Tetragonal Pb4CoCuAg2N2 from first principles

This crystal was built from Sr2CoAgN (P4/mmm) by replacing 50% of the Co by Cu in an ordered pattern, then replacing Sr by Pb.

The DFT code relaxed the cell in r2SCAN, with the DFT code's soft PAW datasets, plane waves to 500 eV, Gaussian smearing of 0.1 eV. A copy was also relaxed with the hybrid HSE06 and PBEsol.

Computing times, on virtual CPUs of a shared AMD EPYC server
Method | k-points | One run
r2SCAN | 6×6×6 | 66 s on 1 CPU
PBEsol | 6×6×6 | 51 s on 1 CPU
r2SCAN+rVV10 | 6×6×6 | 57 s on 1 CPU
HISS | 6×6×6 | 65 s on 8 CPUs
HSE06 | 6×6×6 | 90 s on 8 CPUs
One run is the wall time to compute the 10-atom cell from scratch, at fixed geometry with those k-points, plus any analysis of its bands, orbitals and charges, which differs between methods.

The properties listed below are for a state with no moment on Co. HSE06 tends to make a metal's bands too wide and its moments too large, so a GGA is often nearer to measurement. The density of states is a broadened average over interpolated bands, and can be 20% or more from the value at the Fermi level itself.

The crystal is tetragonal (I4/mmm). Its primitive cell in POSCAR format:
Pb4CoCuAg2N2
1.0
5.3983 0 3.4576
0 5.3983 3.4576
-5.3983 0 3.4576
N Cu Co Pb Ag
2 1 1 4 2
Direct
0.2558 0 0.2558
0.7442 0 0.7442
0 0 0
0.5 0 0.5
0 0.5 0
0.5 0.5 0.5
0.5 0 0
0 0 0.5
0 0.5 0.5
0.5 0.5 0

At 0 K, r2SCAN finds it unstable, with imaginary vibration at the zone centre (down to 33i cm⁻¹). In r2SCAN it is unstable against its elements.

Property | Method and value
Formation energy (eV/atom) | r2SCAN gives 0.345, HSE06 gives 0.456, PBEsol gives 0.310
Volume per atom (Å³) | r2SCAN gives 20.15, HSE06 gives 20.40, PBEsol gives 19.47
Bulk modulus (GPa) | PBEsol gives 80
Density of states at E_F (states/eV per atom) | r2SCAN gives 0.43, HSE06 gives 0.33, PBEsol gives 0.46
Highest phonon at Γ (cm⁻¹) | r2SCAN gives 943, HSE06 gives 959, PBEsol gives 942

It has no band gap in r2SCAN. It has none in HISS or HSE06 either. PBEsol+DMFT in the program w2dynamics has no result, as it moved more charge than its fixed density allows.